Sn3Zr3P5N3 (P-6)

Sn3Zr3P5N3 was built from Sn3Ge3N8 (P-6; itself made from Ge3N4 by substitution) by replacing 62.5% of the N by P in an ordered pattern, then replacing Ge by Zr.

Our DFT code relaxed the cell in PBEsol, with our DFT code's soft PAW datasets, plane waves to 420 eV, Gaussian smearing of 0.1 eV. A copy was also relaxed with the machine-learned potential MACE-MPA-0 and r2SCAN (our DFT code).

Computing times, on virtual CPUs of a shared Intel Xeon (Granite Rapids) server
Method | k-points | One run
PBEsol (our DFT code) | 4×4×9 | 2.4 min on 1 CPU
r2SCAN (our DFT code) | 4×4×9 | 71 s on 1 CPU
MACE-MPA-0 | n/a | under 1 s on 1 CPU
One run is the wall time to compute the 14-atom cell from scratch, at fixed geometry with those k-points, plus any analysis of its bands, orbitals and charges, which differs between methods.

A machine-learned potential finds that this structure, once disturbed, distorts and gains at least 26 meV per atom. The density of states is a broadened average over interpolated bands, and can be 20% or more from the value at the Fermi level itself. The formation energy's elemental references include orthorhombic P.

data_Sn3Zr3P5N3
_symmetry_space_group_name_H-M 'P-6'
_symmetry_Int_Tables_number 174
_cell_length_a 9.979
_cell_length_b 9.979
_cell_length_c 3.758
_cell_angle_alpha 90
_cell_angle_beta 90
_cell_angle_gamma 120
loop_
_atom_site_label
_atom_site_fract_x
_atom_site_fract_y
_atom_site_fract_z
P1 0.6667 0.3333 0.5
P2 0.3333 0.6667 0
N1 0.0114 0.6548 0.5
P3 0.2242 0.0106 0
Zr1 0.2849 0.3964 0
Sn1 0.384 0.1667 0.5

Method | Band gap (eV) | Formation energy (eV/atom) | Volume per atom (Å³) | Density of states within 0.4 eV of E_F (states/eV per atom)
PBEsol | 0.00 | −0.268 | 23.15 | 0.14
MACE-MPA-0 | n/a | −0.225 | 24.33 | n/a
r2SCAN | 0.30 | −0.394 | 23.87 | n/a

It has no band gap in PBEsol, and the states at the Fermi level are mainly P p and Zr d. Local-orbital PBEsol in the program CP2K has no result, as its relaxation didn't settle in 14 steps.

At 0 K, MACE-MPA-0 finds it unstable, with imaginary vibration at the zone centre (down to 107i cm⁻¹).